Relaxed structures: AgInS2

The In and Ag atoms of AgInS2 were arranged in different patterns on the sites that they share. All patterns used one cell of 16 atoms with 8 of these sites, and the atoms and the lattice relaxed.

AgInS2 (Fdd2), relaxed in r2SCAN (VASP):
{"group": "Fdd2", "cell": {"a": 8.332, "b": 8.333, "c": 11.333}, "sites": [["Ag", "8a", 0, 0, 0], ["In", "8a", 0, 0, 0.5], ["S", "16b", 0.0057, 0.2443, 0.625]]}

AgInS2 (started in Fdd2), relaxed in PBE (VASP) (doubtful: it relaxed to a cell whose proportions differ from the given one's by over 8%):
{"group": "I-42d", "cell": {"a": 5.926, "c": 11.495}, "sites": [["Ag", "4a", 0, 0, 0], ["In", "4b", 0, 0, 0.5], ["S", "8d", 0.2407, 0.75, 0.625]]}

AgInS2 (P-4m2), relaxed in PBE (VASP) (doubtful: it relaxed to a cell whose proportions differ from the given one's by over 8%):
{"group": "P-4m2", "cell": {"a": 4.072, "c": 6.073}, "sites": [["Ag", "1c", 0.5, 0.5, 0.5], ["In", "1a", 0, 0, 0], ["S", "2g", 0, 0.5, 0.7564]]}

AgInS2 (Aem2), relaxed in r2SCAN (VASP):
{"group": "Aem2", "cell": {"a": 8.313, "b": 8.279, "c": 11.508}, "sites": [["Ag", "4a", 0, 0, 0.4899], ["Ag", "4c", 0.2364, 0.25, 0.7434], ["In", "4b", 0.5, 0, 0.0032], ["In", "4c", 0.2402, 0.25, 0.2451], ["S", "4c", 0.0076, 0.25, 0.3677], ["S", "4c", 0.4966, 0.25, 0.3733], ["S", "8d", 0.2538, 0.005, 0.1201]]}

AgInS2 (Aem2), relaxed in PBE (VASP) (doubtful: it relaxed to a cell whose proportions differ from the given one's by over 8%):
{"group": "Aem2", "cell": {"a": 8.363, "b": 8.351, "c": 11.646}, "sites": [["Ag", "4a", 0, 0, 0.4876], ["Ag", "4c", 0.2378, 0.25, 0.743], ["In", "4b", 0.5, 0, 0.0045], ["In", "4c", 0.2404, 0.25, 0.2456], ["S", "4c", 0.0058, 0.25, 0.3676], ["S", "4c", 0.4976, 0.25, 0.3739], ["S", "8d", 0.2516, 0.0042, 0.1204]]}

AgInS2 (Pmn21), relaxed in PBE (VASP) (doubtful: it relaxed to a cell whose proportions differ from the given one's by over 8%):
{"group": "Pmn2_1", "cell": {"a": 4.19, "b": 8.367, "c": 5.857}, "sites": [["Ag", "2a", 0, 0.6066, 0.5214], ["In", "2a", 0, 0.1334, 0.4824], ["S", "2a", 0, 0.3724, 0.253], ["S", "2a", 0, 0.876, 0.2431]]}
